Sb3Al2PAs4 (R3m)

Sb3Al2PAs4 was built from In3Al2PAs4 (R3m; itself made from InAs by substitution) by replacing In by Sb.

Method
We optimised the atoms and lattice with plane-wave r2SCAN in our DFT code, keeping the symmetry. For comparison we relaxed it with PBEsol (our DFT code).

Computing times, on virtual CPUs of a shared AMD EPYC server
Method | k-points | One run
r2SCAN (our DFT code) | 9×9×9 | 3.2 min on 2 CPUs
PBEsol (our DFT code) | 9×9×9 | 2.3 min on 1 CPU
LAK (VASP) | 9×9×9 | not given
mTASK (VASP) | 9×9×9 | not given
HSE06 (our DFT code) | 9×9×9 | 3 min on 16 CPUs
One run is the wall time to compute the 10-atom cell from scratch, at fixed geometry with those k-points, plus any analysis of its bands, orbitals and charges, which differs between methods.

The cell's proportions changed by 28% as it relaxed. A machine-learned potential finds that this structure, once disturbed, distorts and gains at least 78 meV per atom. The formation energy's elemental references include orthorhombic P. The density of states is a broadened average over interpolated bands, and can be 20% or more from the value at the Fermi level itself.

Structure
The crystal is trigonal (R3m). Its primitive cell in JSON:
{"lattice_angstrom": [[1.9719, 3.4155, 0.0], [-1.9719, 3.4155, 0.0], [0.0, -2.277, 21.8379]], "species": ["Al", "Al", "P", "As", "As", "As", "As", "Sb", "Sb", "Sb"], "fractional": [[0.4412, 0.4412, 0.3236], [0.0573, 0.0573, 0.1719], [0.6035, 0.6035, 0.8106], [0.0184, 0.0184, 0.0552], [0.1919, 0.1919, 0.5757], [0.7861, 0.7861, 0.3584], [0.4022, 0.4022, 0.2067], [0.6634, 0.6634, 0.9901], [0.2497, 0.2497, 0.749], [0.8363, 0.8363, 0.5089]]}

Properties
Property | r2SCAN | PBEsol
Formation energy (eV/atom) | −0.069 | 0.032
Volume per atom (Å³) | 29.42 | 27.52
Density of states at E_F (states/eV per atom) | 0.33 | 0.31
Highest phonon at Γ (cm⁻¹) | 388 | 374

It has no band gap in r2SCAN, and the states at the Fermi level are mainly As p and Sb p. It has none in HSE06 either.

Stability
At 0 K, r2SCAN finds it unstable, with imaginary vibration at the zone centre (down to 26i cm⁻¹).